RhPt5Al4 (P4/mmm)

This crystal was modelled from CoPt5Cu4 (P4/mmm) by replacing Co by Rh, then replacing Cu by Al.

How was it computed?
The geometry is from r2SCAN (our DFT code, 500 eV cutoff) under symmetry constraints. Values from the hybrid HSE06 (our DFT code) and PBEsol (our DFT code) follow a separate relaxation.

Computing times, on virtual CPUs of a shared AMD EPYC server
Method | k-points | One run
r2SCAN (our DFT code) | 12×12×2 | 72 s on 1 CPU
r2SCAN (VASP) | 12×12×2 | not given
PBEsol (our DFT code) | 12×12×2 | 68 s on 1 CPU
r2SCAN (our DFT code, second run) | 12×12×2 | 58 s on 1 CPU
HISS (our DFT code) | 11×11×2 | 52 s on 6 CPUs
HSE06 (our DFT code) | 11×11×2 | 70 s on 6 CPUs
RPA@r2SCAN (VASP) | n/a | not given
One run is the wall time to compute the 10-atom cell from scratch, at fixed geometry with those k-points, plus any analysis of its bands, orbitals and charges, which differs between methods. The RPA's time for a cell covers about twenty starts of its program, on the primitive cell and several k-meshes, which count as one run.

A machine-learned potential finds that this structure, once disturbed, distorts and gains at least 15 meV per atom. HSE06 tends to make a metal's bands too wide and its moments too large, so a GGA is often nearer to measurement. The density of states is a broadened average over interpolated bands, and can be 20% or more from the value at the Fermi level itself.

Where are the atoms?
The crystal is tetragonal (P4/mmm). Its primitive cell in POSCAR format:
RhPt5Al4
1.0
2.8431 0 0
0 2.8431 0
0 0 17.7888
Rh Al Pt
1 4 5
Direct
0 0 0
0 0 0.2002
0 0 0.7998
0 0 0.4008
0 0 0.5992
0.5 0.5 0.5
0.5 0.5 0.1106
0.5 0.5 0.8894
0.5 0.5 0.3024
0.5 0.5 0.6976

What is known of its stability?
At 0 K, PBEsol finds no imaginary vibration at the zone centre, though the machine-learned potential MACE-MPA-0 finds a vibration that is very soft or unstable. The RPA's numerical error is about 5 meV per atom in a crystal with a clear gap and 15 in one without, or at times three times that, so it doesn't resolve smaller differences. In RPA@r2SCAN (VASP), at the r2SCAN geometry, this crystal's formation energy from the elements is −0.780 eV/atom.

What does the calculation predict?
Property | Method and value
Formation energy (eV/atom) | r2SCAN gives −0.817, HSE06 gives −0.909, PBEsol gives −0.768
Volume per atom (Å³) | r2SCAN gives 14.38, HSE06 gives 14.30, PBEsol gives 14.25
Bulk modulus (GPa) | PBEsol gives 218
Density of states at E_F (states/eV per atom) | r2SCAN gives 0.63, HSE06 gives 0.48, PBEsol gives 0.66
Shear modulus (GPa) | PBEsol gives 58
Debye temperature from elasticity (K) | PBEsol gives 283

It has no band gap in r2SCAN, and the states at the Fermi level are mainly Pt d and Rh d. It has none in HISS or HSE06 either. With 16×16×3 k-points in place of 12×12×2, r2SCAN gives a density of states at E_F of 0.70 states/eV per atom.